Relaxed structures: Hf8Zn

Hydrostatic pressure was applied to Hf8Zn. The atoms and the lattice relaxed at each pressure.

Hf8Zn (I4/mmm), relaxed in r2SCAN (VASP):
{"group": "I4/mmm", "cell": {"a": 9.419, "c": 4.319}, "sites": [["Hf", "8h", 0.166, 0.166, 0.5], ["Hf", "8i", 0, 0.3333, 0], ["Zn", "2a", 0, 0, 0]]}

Hf8Zn (I4/mmm), at 1 GPa, relaxed in r2SCAN (VASP):
{"group": "I4/mmm", "cell": {"a": 9.393, "c": 4.303}, "sites": [["Hf", "8h", 0.1659, 0.1659, 0.5], ["Hf", "8i", 0, 0.3332, 0], ["Zn", "2a", 0, 0, 0]]}

Hf8Zn (I4/mmm), at 1 GPa, relaxed in PBEsol (VASP):
{"group": "I4/mmm", "cell": {"a": 9.31, "c": 4.235}, "sites": [["Hf", "8h", 0.165, 0.165, 0.5], ["Hf", "8i", 0, 0.3327, 0], ["Zn", "2a", 0, 0, 0]]}

Hf8Zn (I4/mmm), at 2 GPa, relaxed in r2SCAN (VASP):
{"group": "I4/mmm", "cell": {"a": 9.368, "c": 4.287}, "sites": [["Hf", "8h", 0.1657, 0.1657, 0.5], ["Hf", "8i", 0, 0.333, 0], ["Zn", "2a", 0, 0, 0]]}

Hf8Zn (I4/mmm), at 2 GPa, relaxed in PBEsol (VASP):
{"group": "I4/mmm", "cell": {"a": 9.285, "c": 4.22}, "sites": [["Hf", "8h", 0.1649, 0.1649, 0.5], ["Hf", "8i", 0, 0.3326, 0], ["Zn", "2a", 0, 0, 0]]}

Hf8Zn (I4/mmm), at 3 GPa, relaxed in r2SCAN (VASP):
{"group": "I4/mmm", "cell": {"a": 9.343, "c": 4.272}, "sites": [["Hf", "8h", 0.1655, 0.1655, 0.5], ["Hf", "8i", 0, 0.3329, 0], ["Zn", "2a", 0, 0, 0]]}

Hf8Zn (I4/mmm), at 3 GPa, relaxed in PBEsol (VASP):
{"group": "I4/mmm", "cell": {"a": 9.262, "c": 4.205}, "sites": [["Hf", "8h", 0.1647, 0.1647, 0.5], ["Hf", "8i", 0, 0.3325, 0], ["Zn", "2a", 0, 0, 0]]}
